Relaxed structures: GaAl3N4

Biaxial strain was applied to GaAl3N4 in the (001) plane. Positive strain is tensile. Indices refer to the conventional cell of the ordered crystal (C2/m). On the hexagonal axes of the simpler crystal in which Al and Ga aren't told apart, (001) is of the type {10-11}. The atoms and the rest of the lattice relaxed, so that the only stress is the imposed one.

GaAl3N4 (C2/m), relaxed in PBEsol (VASP):
{"group": "C2/m", "cell": {"a": 10.298, "b": 3.303, "c": 10.297, "beta": 112.5}, "sites": [["Al", "4i", 0.0232, 0, 0.1442], ["Al", "4i", 0.2291, 0.5, 0.1021], ["Al", "4i", 0.2297, 0, 0.605], ["Ga", "4i", 0.0187, 0.5, 0.6461], ["N", "4i", 0.104, 0, 0.7322], ["N", "4i", 0.1093, 0.5, 0.2241], ["N", "4i", 0.1458, 0, 0.019], ["N", "4i", 0.1511, 0.5, 0.5205]]}

GaAl3N4 (C2/m), -2% biaxial strain in the (001) plane, relaxed in PBEsol (VASP):
{"group": "C2/m", "cell": {"a": 10.092, "b": 3.237, "c": 10.308, "beta": 111.0}, "sites": [["Al", "4i", 0.0225, 0, 0.1435], ["Al", "4i", 0.2299, 0, 0.6061], ["Al", "4i", 0.2302, 0.5, 0.1027], ["Ga", "4i", 0.0176, 0.5, 0.6453], ["N", "4i", 0.105, 0, 0.7338], ["N", "4i", 0.1107, 0.5, 0.2256], ["N", "4i", 0.1444, 0, 0.0178], ["N", "4i", 0.1494, 0.5, 0.5198]]}

GaAl3N4 (C2/m), -1% biaxial strain in the (001) plane, relaxed in PBEsol (VASP):
{"group": "C2/m", "cell": {"a": 10.195, "b": 3.27, "c": 10.302, "beta": 111.76}, "sites": [["Al", "4i", 0.0229, 0, 0.1439], ["Al", "4i", 0.2296, 0.5, 0.1024], ["Al", "4i", 0.2298, 0, 0.6056], ["Ga", "4i", 0.0181, 0.5, 0.6457], ["N", "4i", 0.1045, 0, 0.733], ["N", "4i", 0.11, 0.5, 0.2249], ["N", "4i", 0.1451, 0, 0.0183], ["N", "4i", 0.1502, 0.5, 0.5201]]}

GaAl3N4 (C2/m), +1% biaxial strain in the (001) plane, relaxed in PBEsol (VASP):
{"group": "C2/m", "cell": {"a": 10.401, "b": 3.336, "c": 10.293, "beta": 113.26}, "sites": [["Al", "4i", 0.0236, 0, 0.1445], ["Al", "4i", 0.2285, 0.5, 0.1018], ["Al", "4i", 0.2297, 0, 0.6044], ["Ga", "4i", 0.0192, 0.5, 0.6464], ["N", "4i", 0.1036, 0, 0.7312], ["N", "4i", 0.1084, 0.5, 0.2233], ["N", "4i", 0.1465, 0, 0.0196], ["N", "4i", 0.152, 0.5, 0.521]]}

GaAl3N4 (C2/m), +2% biaxial strain in the (001) plane, relaxed in PBEsol (VASP):
{"group": "C2/m", "cell": {"a": 10.504, "b": 3.369, "c": 10.289, "beta": 114.02}, "sites": [["Al", "4i", 0.024, 0, 0.1448], ["Al", "4i", 0.2279, 0.5, 0.1016], ["Al", "4i", 0.2297, 0, 0.6039], ["Ga", "4i", 0.0197, 0.5, 0.6468], ["N", "4i", 0.1033, 0, 0.7302], ["N", "4i", 0.1076, 0.5, 0.2223], ["N", "4i", 0.1472, 0, 0.0204], ["N", "4i", 0.1529, 0.5, 0.5214]]}

GaAl3N4 (C2/m), +2% biaxial strain in the (001) plane, other dimensions held, relaxed in PBEsol (VASP):
{"group": "C2/m", "cell": {"a": 10.504, "b": 3.369, "c": 10.327, "beta": 112.91}, "sites": [["Al", "4i", 0.0237, 0, 0.1444], ["Al", "4i", 0.2286, 0.5, 0.102], ["Al", "4i", 0.2298, 0, 0.6043], ["Ga", "4i", 0.0191, 0.5, 0.6463], ["N", "4i", 0.1037, 0, 0.731], ["N", "4i", 0.1086, 0.5, 0.2233], ["N", "4i", 0.1464, 0, 0.0195], ["N", "4i", 0.1519, 0.5, 0.5207]]}
